Relaxed structures: ZnGa2GeO6

In ZnGa2GeO6, one O atom in 24 (next to 3 Ga) was replaced by N, S or Se. All runs used one cell of 40 atoms, in which the atoms and the lattice relaxed.

ZnGa2GeO6 (P-3m1), relaxed in r2SCAN+rVV10:
{"group": "P-3m1", "cell": {"a": 3.013, "c": 13.88}, "sites": [["Ga", "2d", "1/3", "2/3", 0.2907], ["Ge", "1a", 0, 0, 0], ["O", "2c", 0, 0, 0.2417], ["O", "2d", "1/3", "2/3", 0.0649], ["O", "2d", "1/3", "2/3", 0.4186], ["Zn", "1b", 0, 0, 0.5]]}

ZnGa2GeO6 (P-3m1), relaxed in HSE06:
{"group": "P-3m1", "cell": {"a": 3.016, "c": 15.116}, "sites": [["Ga", "2d", "1/3", "2/3", 0.3072], ["Ge", "1a", 0, 0, 0], ["O", "2c", 0, 0, 0.2622], ["O", "2d", "1/3", "2/3", 0.0591], ["O", "2d", "1/3", "2/3", 0.4244], ["Zn", "1b", 0, 0, 0.5]]}

ZnGa2GeO6 (P-3m1), relaxed in PBE0:
{"group": "P-3m1", "cell": {"a": 3.015, "c": 15.108}, "sites": [["Ga", "2d", "1/3", "2/3", 0.3071], ["Ge", "1a", 0, 0, 0], ["O", "2c", 0, 0, 0.2621], ["O", "2d", "1/3", "2/3", 0.0591], ["O", "2d", "1/3", "2/3", 0.4244], ["Zn", "1b", 0, 0, 0.5]]}

N substituting for O (next to 3 Ga) in ZnGa2GeO6 (P-3m1), 1 in 24, spin-polarized, relaxed in r2SCAN:
{"group": "P3m1", "cell": {"a": 6.051, "c": 14.17}, "sites": [["Ga", "1b", "1/3", "2/3", 0.2944], ["Ga", "1c", "2/3", "1/3", 0.7063], ["Ga", "3d", 0.1667, 0.3334, 0.7054], ["Ga", "3d", 0.3264, 0.1632, 0.2931], ["Ge", "1a", 0, 0, 0.0016], ["Ge", "3d", 0, 0.5, 0.9994], ["N", "1a", 0, 0, 0.2456], ["O", "1a", 0, 0, 0.752], ["O", "1b", "1/3", "2/3", 0.0628], ["O", "1b", "1/3", "2/3", 0.422], ["O", "1c", "2/3", "1/3", 0.5805], ["O", "1c", "2/3", "1/3", 0.9351], ["O", "3d", 0.0006, 0.5003, 0.7524], ["O", "3d", 0.1665, 0.3329, 0.936], ["O", "3d", 0.1665, 0.333, 0.5794], ["O", "3d", 0.3349, 0.1674, 0.0626], ["O", "3d", 0.336, 0.168, 0.4225], ["O", "3d", 0.5003, 0.0007, 0.251], ["Zn", "1a", 0, 0, 0.4979], ["Zn", "3d", 0.5003, 0.0005, 0.4987]]}

N substituting for O (next to 3 Ga) in ZnGa2GeO6 (P-3m1), 1 in 24, spin-polarized, relaxed in PBEsol:
{"group": "P3m1", "cell": {"a": 6.056, "c": 14.344}, "sites": [["Ga", "1b", "1/3", "2/3", 0.2967], ["Ga", "1c", "2/3", "1/3", 0.7039], ["Ga", "3d", 0.1667, 0.3334, 0.7027], ["Ga", "3d", 0.3227, 0.1613, 0.2949], ["Ge", "1a", 0, 0, 0.0028], ["Ge", "3d", 0, 0.5, 0.9996], ["N", "1a", 0, 0, 0.2447], ["O", "1a", 0, 0, 0.7498], ["O", "1b", "1/3", "2/3", 0.0633], ["O", "1b", "1/3", "2/3", 0.4239], ["O", "1c", "2/3", "1/3", 0.5789], ["O", "1c", "2/3", "1/3", 0.935], ["O", "3d", 0.0008, 0.5004, 0.7503], ["O", "3d", 0.1663, 0.3326, 0.9363], ["O", "3d", 0.1665, 0.333, 0.5776], ["O", "3d", 0.3355, 0.1677, 0.0632], ["O", "3d", 0.3358, 0.1679, 0.4242], ["O", "3d", 0.5004, 0.0009, 0.2541], ["Zn", "1a", 0, 0, 0.4972], ["Zn", "3d", 0.5005, 0.0009, 0.4983]]}

N substituting for O (next to 3 Ga) in ZnGa2GeO6 (P-3m1), 1 in 24, spin-polarized, relaxed in r2SCAN+rVV10:
{"group": "P3m1", "cell": {"a": 6.044, "c": 13.802}, "sites": [["Ga", "1b", "1/3", "2/3", 0.289], ["Ga", "1c", "2/3", "1/3", 0.7116], ["Ga", "3d", 0.1667, 0.3334, 0.7104], ["Ga", "3d", 0.3258, 0.1629, 0.288], ["Ge", "1a", 0, 0, 0.0028], ["Ge", "3d", 0.0001, 0.5, 0.9994], ["N", "1a", 0, 0, 0.2388], ["O", "1a", 0, 0, 0.7577], ["O", "1b", "1/3", "2/3", 0.0646], ["O", "1b", "1/3", "2/3", 0.42], ["O", "1c", "2/3", "1/3", 0.5824], ["O", "1c", "2/3", "1/3", 0.9332], ["O", "3d", 0.0009, 0.5004, 0.7584], ["O", "3d", 0.1663, 0.3327, 0.9347], ["O", "3d", 0.1665, 0.333, 0.5811], ["O", "3d", 0.3358, 0.1679, 0.0642], ["O", "3d", 0.336, 0.168, 0.4208], ["O", "3d", 0.5005, 0.001, 0.245], ["Zn", "1a", 0, 0, 0.4978], ["Zn", "3d", 0.5003, 0.0005, 0.4987]]}

N substituting for O (next to 3 Ga) in ZnGa2GeO6 (P-3m1), 1 in 24, spin-polarized, relaxed in PBE0:
{"group": "P3m1", "cell": {"a": 6.053, "c": 15.065}, "sites": [["Ga", "1b", "1/3", "2/3", 0.3062], ["Ga", "1c", "2/3", "1/3", 0.693], ["Ga", "3d", 0.1666, 0.3333, 0.6931], ["Ga", "3d", 0.3385, 0.1693, 0.3064], ["Ge", "1a", 0, 0, 0.9993], ["Ge", "3d", 0, 0.5, 0.0002], ["N", "1a", 0, 0, 0.2666], ["O", "1a", 0, 0, 0.738], ["O", "1b", "1/3", "2/3", 0.0591], ["O", "1b", "1/3", "2/3", 0.4241], ["O", "1c", "2/3", "1/3", 0.5753], ["O", "1c", "2/3", "1/3", 0.9413], ["O", "3d", 0.0002, 0.5001, 0.2615], ["O", "3d", 0.1666, 0.3333, 0.5755], ["O", "3d", 0.1668, 0.3335, 0.9409], ["O", "3d", 0.3327, 0.1664, 0.0591], ["O", "3d", 0.335, 0.1675, 0.4247], ["O", "3d", 0.5, 0.0001, 0.7379], ["Zn", "1a", 0, 0, 0.4997], ["Zn", "3d", 0.0007, 0.5003, 0.4998]]}

S substituting for O (next to 3 Ga) in ZnGa2GeO6 (P-3m1), 1 in 24, relaxed in r2SCAN:
{"group": "P3m1", "cell": {"a": 6.068, "c": 15.244}, "sites": [["Ga", "1b", "1/3", "2/3", 0.3232], ["Ga", "1c", "2/3", "1/3", 0.7013], ["Ga", "3d", 0.1665, 0.3331, 0.7026], ["Ga", "3d", 0.3358, 0.1679, 0.3207], ["Ge", "1a", 0, 0, 0.9759], ["Ge", "3d", 0.5, 0.0001, 0.976], ["O", "1a", 0, 0, 0.7469], ["O", "1b", "1/3", "2/3", 0.035], ["O", "1b", "1/3", "2/3", 0.44], ["O", "1c", "2/3", "1/3", 0.5845], ["O", "1c", "2/3", "1/3", 0.9171], ["O", "3d", 0.0019, 0.5009, 0.2792], ["O", "3d", 0.1664, 0.3328, 0.586], ["O", "3d", 0.1667, 0.3334, 0.9171], ["O", "3d", 0.33, 0.165, 0.4372], ["O", "3d", 0.3335, 0.1668, 0.0348], ["O", "3d", 0.5004, 0.0008, 0.7461], ["S", "1a", 0, 0, 0.2297], ["Zn", "1a", 0, 0, 0.5123], ["Zn", "3d", 0.0007, 0.5003, 0.5117]]}

S substituting for O (next to 3 Ga) in ZnGa2GeO6 (P-3m1), 1 in 24, relaxed in PBEsol:
{"group": "P3m1", "cell": {"a": 6.077, "c": 15.58}, "sites": [["Ga", "1b", "1/3", "2/3", 0.3286], ["Ga", "1c", "2/3", "1/3", 0.6983], ["Ga", "3d", 0.1665, 0.333, 0.6996], ["Ga", "3d", 0.335, 0.1675, 0.3262], ["Ge", "1a", 0, 0, 0.9729], ["Ge", "3d", 0, 0.5, 0.9731], ["O", "1a", 0, 0, 0.7436], ["O", "1b", "1/3", "2/3", 0.0316], ["O", "1b", "1/3", "2/3", 0.4435], ["O", "1c", "2/3", "1/3", 0.5833], ["O", "1c", "2/3", "1/3", 0.9147], ["O", "3d", 0.0019, 0.501, 0.2848], ["O", "3d", 0.1664, 0.3328, 0.5849], ["O", "3d", 0.1667, 0.3334, 0.9145], ["O", "3d", 0.3301, 0.165, 0.4407], ["O", "3d", 0.3332, 0.1666, 0.0316], ["O", "3d", 0.5004, 0.0009, 0.7427], ["S", "1a", 0, 0, 0.2364], ["Zn", "1a", 0, 0, 0.5136], ["Zn", "3d", 0.0006, 0.5003, 0.5129]]}

S substituting for O (next to 3 Ga) in ZnGa2GeO6 (P-3m1), 1 in 24, relaxed in r2SCAN+rVV10:
{"group": "P3m1", "cell": {"a": 6.058, "c": 14.69}, "sites": [["Ga", "1b", "1/3", "2/3", 0.3138], ["Ga", "1c", "2/3", "1/3", 0.7066], ["Ga", "3d", 0.1666, 0.3332, 0.7078], ["Ga", "3d", 0.3366, 0.1683, 0.3126], ["Ge", "1a", 0, 0, 0.9797], ["Ge", "3d", 0.5001, 0.0002, 0.9801], ["O", "1a", 0, 0, 0.7535], ["O", "1b", "1/3", "2/3", 0.0416], ["O", "1b", "1/3", "2/3", 0.435], ["O", "1c", "2/3", "1/3", 0.5855], ["O", "1c", "2/3", "1/3", 0.9188], ["O", "3d", 0.0012, 0.5006, 0.2683], ["O", "3d", 0.1665, 0.333, 0.5869], ["O", "3d", 0.1667, 0.3335, 0.9191], ["O", "3d", 0.3307, 0.1653, 0.4332], ["O", "3d", 0.3343, 0.1671, 0.0409], ["O", "3d", 0.5003, 0.0007, 0.7528], ["S", "1a", 0, 0, 0.2196], ["Zn", "1a", 0, 0, 0.5108], ["Zn", "3d", 0.0009, 0.5004, 0.51]]}

S substituting for O (next to 3 Ga) in ZnGa2GeO6 (P-3m1), 1 in 24, relaxed in HSE06:
{"group": "P3m1", "cell": {"a": 6.067, "c": 16.266}, "sites": [["Ga", "1b", "1/3", "2/3", 0.3354], ["Ga", "1c", "2/3", "1/3", 0.69], ["Ga", "3d", 0.1665, 0.333, 0.6913], ["Ga", "3d", 0.3359, 0.1679, 0.3327], ["Ge", "1a", 0, 0, 0.9748], ["Ge", "3d", 0.5, 0, 0.9749], ["O", "1a", 0, 0, 0.7327], ["O", "1b", "1/3", "2/3", 0.0294], ["O", "1b", "1/3", "2/3", 0.4446], ["O", "1c", "2/3", "1/3", 0.5808], ["O", "1c", "2/3", "1/3", 0.9203], ["O", "3d", 0.0021, 0.5011, 0.2944], ["O", "3d", 0.1663, 0.3327, 0.5823], ["O", "3d", 0.1667, 0.3334, 0.9202], ["O", "3d", 0.3296, 0.1648, 0.4416], ["O", "3d", 0.3333, 0.1666, 0.0294], ["O", "3d", 0.5004, 0.0008, 0.7319], ["S", "1a", 0, 0, 0.247], ["Zn", "1a", 0, 0, 0.5126], ["Zn", "3d", 0.0007, 0.5003, 0.512]]}

S substituting for O (next to 3 Ga) in ZnGa2GeO6 (P-3m1), 1 in 24, relaxed in PBE0:
{"group": "P3m1", "cell": {"a": 6.066, "c": 16.266}, "sites": [["Ga", "1b", "1/3", "2/3", 0.3355], ["Ga", "1c", "2/3", "1/3", 0.6901], ["Ga", "3d", 0.1665, 0.333, 0.6913], ["Ga", "3d", 0.3358, 0.1679, 0.3328], ["Ge", "1a", 0, 0, 0.9746], ["Ge", "3d", 0.5, 0, 0.9747], ["O", "1a", 0, 0, 0.7327], ["O", "1b", "1/3", "2/3", 0.0293], ["O", "1b", "1/3", "2/3", 0.4447], ["O", "1c", "2/3", "1/3", 0.5809], ["O", "1c", "2/3", "1/3", 0.9201], ["O", "3d", 0.0021, 0.5011, 0.2945], ["O", "3d", 0.1663, 0.3327, 0.5824], ["O", "3d", 0.1667, 0.3334, 0.9201], ["O", "3d", 0.3296, 0.1648, 0.4417], ["O", "3d", 0.3333, 0.1666, 0.0293], ["O", "3d", 0.5004, 0.0008, 0.7319], ["S", "1a", 0, 0, 0.2472], ["Zn", "1a", 0, 0, 0.5127], ["Zn", "3d", 0.0007, 0.5003, 0.5121]]}

Se substituting for O (next to 3 Ga) in ZnGa2GeO6 (P-3m1), 1 in 24, relaxed in r2SCAN (doubtful):
{"group": "P3m1", "cell": {"a": 6.075, "c": 15.648}, "sites": [["Ga", "1b", "1/3", "2/3", 0.3332], ["Ga", "1c", "2/3", "1/3", 0.7001], ["Ga", "3d", 0.1665, 0.333, 0.7017], ["Ga", "3d", 0.3346, 0.1673, 0.3293], ["Ge", "1a", 0, 0, 0.967], ["Ge", "3d", 0.5, 0, 0.9673], ["O", "1a", 0, 0, 0.7448], ["O", "1b", "1/3", "2/3", 0.0248], ["O", "1b", "1/3", "2/3", 0.447], ["O", "1c", "2/3", "1/3", 0.5862], ["O", "1c", "2/3", "1/3", 0.9102], ["O", "3d", 0.0027, 0.5013, 0.2905], ["O", "3d", 0.1663, 0.3325, 0.5882], ["O", "3d", 0.1667, 0.3335, 0.91], ["O", "3d", 0.3291, 0.1646, 0.443], ["O", "3d", 0.3332, 0.1666, 0.0247], ["O", "3d", 0.5005, 0.0011, 0.7438], ["Se", "1a", 0, 0, 0.2282], ["Zn", "1a", 0, 0, 0.5163], ["Zn", "3d", 0.0006, 0.5003, 0.5156]]}

Se substituting for O (next to 3 Ga) in ZnGa2GeO6 (P-3m1), 1 in 24, relaxed in PBEsol:
{"group": "P3m1", "cell": {"a": 6.085, "c": 15.823}, "sites": [["Ga", "1b", "1/3", "2/3", 0.3349], ["Ga", "1c", "2/3", "1/3", 0.6978], ["Ga", "3d", 0.1665, 0.333, 0.6994], ["Ga", "3d", 0.3337, 0.1668, 0.3314], ["Ge", "1a", 0, 0, 0.9674], ["Ge", "3d", 0, 0.5, 0.9679], ["O", "1a", 0, 0, 0.7425], ["O", "1b", "1/3", "2/3", 0.0255], ["O", "1b", "1/3", "2/3", 0.4481], ["O", "1c", "2/3", "1/3", 0.5844], ["O", "1c", "2/3", "1/3", 0.9105], ["O", "3d", 0.0026, 0.5013, 0.292], ["O", "3d", 0.1663, 0.3326, 0.5864], ["O", "3d", 0.1667, 0.3335, 0.9102], ["O", "3d", 0.3293, 0.1647, 0.4443], ["O", "3d", 0.3329, 0.1664, 0.0255], ["O", "3d", 0.5006, 0.0011, 0.7415], ["Se", "1a", 0, 0, 0.2308], ["Zn", "1a", 0, 0, 0.5162], ["Zn", "3d", 0.0005, 0.5003, 0.5154]]}

Se substituting for O (next to 3 Ga) in ZnGa2GeO6 (P-3m1), 1 in 24, relaxed in r2SCAN+rVV10:
{"group": "P3m1", "cell": {"a": 6.064, "c": 15.038}, "sites": [["Ga", "1b", "1/3", "2/3", 0.3232], ["Ga", "1c", "2/3", "1/3", 0.7052], ["Ga", "3d", 0.1665, 0.333, 0.7068], ["Ga", "3d", 0.3349, 0.1675, 0.3202], ["Ge", "1a", 0, 0, 0.9717], ["Ge", "3d", 0.5001, 0.0002, 0.9726], ["O", "1a", 0, 0, 0.7515], ["O", "1b", "1/3", "2/3", 0.0326], ["O", "1b", "1/3", "2/3", 0.4416], ["O", "1c", "2/3", "1/3", 0.5869], ["O", "1c", "2/3", "1/3", 0.913], ["O", "3d", 0.0022, 0.5011, 0.2789], ["O", "3d", 0.1664, 0.3327, 0.5887], ["O", "3d", 0.1668, 0.3336, 0.9129], ["O", "3d", 0.3296, 0.1648, 0.4383], ["O", "3d", 0.3336, 0.1668, 0.0321], ["O", "3d", 0.5005, 0.001, 0.7505], ["Se", "1a", 0, 0, 0.216], ["Zn", "1a", 0, 0, 0.5143], ["Zn", "3d", 0.0007, 0.5004, 0.5134]]}

Se substituting for O (next to 3 Ga) in ZnGa2GeO6 (P-3m1), 1 in 24, relaxed in HSE06:
{"group": "P3m1", "cell": {"a": 6.073, "c": 16.536}, "sites": [["Ga", "1b", "1/3", "2/3", 0.3415], ["Ga", "1c", "2/3", "1/3", 0.6891], ["Ga", "3d", 0.1665, 0.3329, 0.6906], ["Ga", "3d", 0.335, 0.1675, 0.3376], ["Ge", "1a", 0, 0, 0.9701], ["Ge", "3d", 0.5, 0, 0.9703], ["O", "1a", 0, 0, 0.7315], ["O", "1b", "1/3", "2/3", 0.0239], ["O", "1b", "1/3", "2/3", 0.4489], ["O", "1c", "2/3", "1/3", 0.5817], ["O", "1c", "2/3", "1/3", 0.9168], ["O", "3d", 0.0029, 0.5014, 0.3011], ["O", "3d", 0.1662, 0.3324, 0.5835], ["O", "3d", 0.1667, 0.3334, 0.9167], ["O", "3d", 0.3288, 0.1644, 0.4448], ["O", "3d", 0.3332, 0.1666, 0.024], ["O", "3d", 0.5005, 0.001, 0.7305], ["Se", "1a", 0, 0, 0.2417], ["Zn", "1a", 0, 0, 0.5148], ["Zn", "3d", 0.0006, 0.5003, 0.5142]]}

Se substituting for O (next to 3 Ga) in ZnGa2GeO6 (P-3m1), 1 in 24, relaxed in PBE0:
{"group": "P3m1", "cell": {"a": 6.071, "c": 16.548}, "sites": [["Ga", "1b", "1/3", "2/3", 0.3418], ["Ga", "1c", "2/3", "1/3", 0.689], ["Ga", "3d", 0.1665, 0.3329, 0.6905], ["Ga", "3d", 0.3349, 0.1675, 0.3379], ["Ge", "1a", 0, 0, 0.9699], ["Ge", "3d", 0.5, 0, 0.9701], ["O", "1a", 0, 0, 0.7314], ["O", "1b", "1/3", "2/3", 0.0237], ["O", "1b", "1/3", "2/3", 0.449], ["O", "1c", "2/3", "1/3", 0.5817], ["O", "1c", "2/3", "1/3", 0.9167], ["O", "3d", 0.0029, 0.5014, 0.3014], ["O", "3d", 0.1662, 0.3324, 0.5835], ["O", "3d", 0.1667, 0.3334, 0.9165], ["O", "3d", 0.3288, 0.1644, 0.445], ["O", "3d", 0.3332, 0.1666, 0.0237], ["O", "3d", 0.5005, 0.001, 0.7304], ["Se", "1a", 0, 0, 0.2421], ["Zn", "1a", 0, 0, 0.5149], ["Zn", "3d", 0.0006, 0.5003, 0.5143]]}
